Ba4Fe6WO16 (C2)

The starting structure is that of Sr4Al6WO16 (I-43m), with Al replaced by Fe, and Sr replaced by Ba.

VASP relaxed the atoms and the lattice in PBE+U, with PBE PAW potentials (O, Fe_pv, Ba_sv_GW, W_sv), a 520 eV cutoff, Gaussian smearing of 0.05 eV, U = 5.3 eV on Fe d, U = 6.2 eV on W d and 3×3×3 k-points along the computed cell's own vectors. r2SCAN was run once at that geometry, with no U, from the same starting spins. The spins are collinear and spin–orbit coupling is left out, so no moment has an orbital part. An atom's moment is the part within a sphere round it, so the atoms' moments needn't add up to the cell's. In a test, such moments on V to Ni lay typically 0.2 to 0.4 μB from measured ordered moments. In a test, a search of spin orders like the one below ended with antiparallel spins for three in four known antiferromagnets, and with parallel ones for seven in eight ferromagnets.

Computing times, on virtual CPUs of a shared server
Method | k-points | Work | Runs | Total CPU time
PBE+U (VASP) | 3×3×3 | 1 cell of 27 atoms, relaxed | 27 | 14 h
r2SCAN (VASP) | 3×3×3 | 1 cell of 27 atoms, fixed geometry | 1 | 91 min
A total includes any relaxation, mostly from another method's geometry, and further runs for band edges, spin states, other properties or references, whose cells and meshes can differ.

The PBE+U formation energy is against the pure elements, each relaxed by the same method but with no U on Fe or W. It includes the fitted corrections of Wang et al. (2021) that the Materials Project uses: −0.687 eV for each O, −2.256 eV for each Fe and −4.438 eV for each W. In a test on known compounds, such values lay typically 0.05 eV per atom from measured enthalpies, and over 0.18 in one case of ten. It doesn't show whether the crystal is stable against other compounds.

The crystal is monoclinic (C2). Its 27-atom cell in JSON:
{"lattice_angstrom": [[-5.0716, 5.0764, 5.1379], [5.0716, -5.0764, 5.1379], [5.0676, 5.0724, -5.1379]], "species": ["O", "O", "O", "O", "O", "O", "O", "O", "O", "O", "O", "O", "O", "O", "O", "O", "Fe", "Fe", "Fe", "Fe", "Fe", "Fe", "Ba", "Ba", "Ba", "Ba", "W"], "fractional": [[0.9989, 0.6502, 0.3384], [0.6631, 0.3389, 0.3385], [0.0004, 0.3246, 0.6615], [0.671, 0.6714, 0.3248], [0.6738, 0.3304, 0.671], [0.337, 0.0034, 0.6563], [0.3466, 0.3462, 0.6752], [0.6593, 0.0028, 0.329], [0.6586, 0.3342, 0.0], [0.3471, 0.6807, 0.3437], [0.3342, 0.6586, 0.0], [0.7548, 0.8525, 0.8179], [0.142, 0.9601, 0.9022], [0.0579, 0.2397, 0.0978], [0.0346, 0.937, 0.1821], [0.3118, 0.6604, 0.6616], [0.248, 0.4983, 0.7491], [0.7517, 0.2517, 0.5], [0.5054, 0.2543, 0.7493], [0.7491, 0.4989, 0.2509], [0.2507, 0.7507, 0.5], [0.505, 0.7561, 0.2507], [0.4757, 0.997, 0.9889], [0.0079, 0.9965, 0.4864], [0.5101, 0.5215, 0.5136], [0.0081, 0.4868, 0.0111], [0.9972, 0.9972, 0.0]]}

Spin moments in μB, in the same order of atoms:
PBE+U: −0.01 0.23 0.23 0.00 0.01 −0.24 0.00 0.01 0.00 −0.24 0.00 0.00 0.00 0.00 0.00 −0.01 4.15 4.19 −4.15 4.15 −4.18 −4.15 0.00 0.00 0.00 0.00 0.00
r2SCAN: −0.01 0.31 0.31 0.00 0.01 −0.31 0.00 0.01 0.00 −0.31 0.00 0.00 0.00 0.00 0.00 −0.01 3.88 3.95 −3.88 3.88 −3.93 −3.88 0.00 0.00 0.00 0.00 0.00

Net spin moment of the 27-atom cell: PBE+U gives 0.00 μB, r2SCAN gives 0.00 μB
Formation energy: PBE+U gives −2.291 eV/atom
Volume: PBE+U gives 19.58 Å³ per atom

In PBE+U the state given has antiparallel spins that cancel, and a gap at the computed k-points. Its spins started with sizes of 5 μB on Fe. The crystal was first relaxed from a start with parallel spins, and two other patterns of signs were then tried at that geometry. The lower lay 190 meV per atom of Fe below the first state, so it was relaxed in its turn and is the one given. The first had parallel spins, with a net moment of 30.00 μB for this cell. An order that wasn't tried may lie lower. The relaxation kept the symmetry of the atoms and their starting spins. Any distortions of under 0.02 Å were then averaged out. The crystal started in the space group I-43m and ended in C2. That change may belong to this one state at 0 K, and need not be seen in a sample.